Trigonal CuZnScO3 from first principles

This crystal was modelled from CuZnAlO3 (P3m1; itself made from Mg2ZnO3 by substitution) by replacing Al by Sc.

VASP relaxed the cell in r2SCAN+D3(BJ), with PBE PAW potentials (O, Sc_sv, Cu, Zn), a 520 eV cutoff, Gaussian smearing of 0.1 eV. That geometry also served for the hybrid HSE06+D3(BJ) (VASP) and RPA@r2SCAN (VASP). A copy was also relaxed with rev-vdW-DF2 (VASP).

Computing times, on virtual CPUs of a shared Intel Xeon server
Method | k-points | One run
r2SCAN+D3(BJ) (VASP) | 14×14×4 | 4.3 min on 2 CPUs
rev-vdW-DF2 (VASP) | 14×14×4 | 2.2 min on 1 CPU
v2-sregTM (VASP) | 14×14×4 | 6.1 min on 1 CPU
HSE06+D3(BJ) (VASP) | 8×8×3 | 20 min on 16 CPUs
RPA@r2SCAN (VASP) | n/a | 47 min on 8 CPUs
One run is the wall time to compute the 6-atom cell from scratch, at fixed geometry with those k-points, plus any analysis of its bands, orbitals and charges, which differs between methods. The RPA's time for a cell covers about twenty starts of its program, on the primitive cell and several k-meshes, which count as one run.

A machine-learned potential finds that this structure, once disturbed, distorts and gains at least 238 meV per atom. The RPA's numerical error is about 5 meV per atom in a crystal with a clear gap and 15 in one without, or at times three times that, so it doesn't resolve smaller differences.

The crystal is trigonal (P3m1). Its primitive cell in extended XYZ format, in Å:
6
Lattice="3.1508 0 0 -1.5754 2.7287 0 0 0 7.4003" pbc="T T T"
O 0 1.819 1.377
O 1.575 0.91 6.358
O 0 0 3.554
Sc 1.575 0.91 2.508
Cu 0 1.819 4.928
Zn 0 0 7.176

Sc has 6 O at 2.10 to 2.14 Å; Zn has 3 O at 1.99 Å; Cu has 6 O at 2.28 to 2.31 Å.

Property | Method and value
Band gap (eV) | r2SCAN+D3(BJ) gives 0.45, HSE06+D3(BJ) gives 1.94, rev-vdW-DF2 gives 0.06
Formation energy (eV/atom) | r2SCAN+D3(BJ) gives −2.066, rev-vdW-DF2 gives −1.981, RPA@r2SCAN gives −2.077
Volume per atom (Å³) | r2SCAN+D3(BJ) gives 10.60, rev-vdW-DF2 gives 10.86
Harmonic-mean electron mass (m_e) | r2SCAN+D3(BJ) gives 0.282

In r2SCAN+D3(BJ) the gap is indirect; the valence edge is mainly Cu d; the conduction edge is mainly O s, Zn s and Cu s.